Relaxed structures: Zn6SSe5

In Zn6SSe5, one S atom in 4 was replaced by N or P. All runs used one cell of 48 atoms, in which the atoms and the lattice relaxed.

N substituting for S in Zn6SSe5 (P3m1), 1 in 4, relaxed in PBEsol:
{"group": "P3m1", "cell": {"a": 7.821, "c": 19.38}, "sites": [["N", "1c", "2/3", "1/3", 0.3747], ["S", "3d", 0.1684, 0.3368, 0.3726], ["Se", "1a", 0, 0, 0.2157], ["Se", "1a", 0, 0, 0.5368], ["Se", "1a", 0, 0, 0.8758], ["Se", "1c", "2/3", "1/3", 0.0435], ["Se", "1c", "2/3", "1/3", 0.7063], ["Se", "3d", 0.0009, 0.5004, 0.8754], ["Se", "3d", 0.1668, 0.3337, 0.0467], ["Se", "3d", 0.1673, 0.3346, 0.705], ["Se", "3d", 0.5021, 0.0043, 0.2168], ["Se", "3d", 0.5036, 0.0073, 0.5346], ["Zn", "1a", 0, 0, 0.0019], ["Zn", "1a", 0, 0, 0.3446], ["Zn", "1a", 0, 0, 0.6611], ["Zn", "1c", "2/3", "1/3", 0.1689], ["Zn", "1c", "2/3", "1/3", 0.4748], ["Zn", "1c", "2/3", "1/3", 0.8318], ["Zn", "3d", 0.0021, 0.5011, 0.0012], ["Zn", "3d", 0.1666, 0.3331, 0.8304], ["Zn", "3d", 0.1675, 0.335, 0.1737], ["Zn", "3d", 0.1676, 0.3351, 0.4906], ["Zn", "3d", 0.5011, 0.0022, 0.6594], ["Zn", "3d", 0.5258, 0.0517, 0.346]]}

P substituting for S in Zn6SSe5 (P3m1), 1 in 4, spin-polarized, relaxed in PBEsol:
{"group": "P3m1", "cell": {"a": 7.882, "c": 19.477}, "sites": [["P", "1c", "2/3", "1/3", 0.3743], ["S", "3d", 0.1674, 0.3349, 0.3738], ["Se", "1a", 0, 0, 0.2133], ["Se", "1a", 0, 0, 0.537], ["Se", "1a", 0, 0, 0.8753], ["Se", "1c", "2/3", "1/3", 0.0443], ["Se", "1c", "2/3", "1/3", 0.7066], ["Se", "3d", 0.0002, 0.5001, 0.5388], ["Se", "3d", 0.0018, 0.5009, 0.2124], ["Se", "3d", 0.1663, 0.3325, 0.7069], ["Se", "3d", 0.1666, 0.3331, 0.0437], ["Se", "3d", 0.5001, 0.0001, 0.8753], ["Zn", "1a", 0, 0, 0.0006], ["Zn", "1a", 0, 0, 0.3405], ["Zn", "1a", 0, 0, 0.662], ["Zn", "1c", "2/3", "1/3", 0.1704], ["Zn", "1c", "2/3", "1/3", 0.4912], ["Zn", "1c", "2/3", "1/3", 0.8316], ["Zn", "3d", 0.001, 0.5005, 0.6632], ["Zn", "3d", 0.1664, 0.3328, 0.1693], ["Zn", "3d", 0.1666, 0.3332, 0.8319], ["Zn", "3d", 0.1675, 0.3351, 0.4928], ["Zn", "3d", 0.5002, 0.0005, 0.0007], ["Zn", "3d", 0.5038, 0.0077, 0.3397]]}
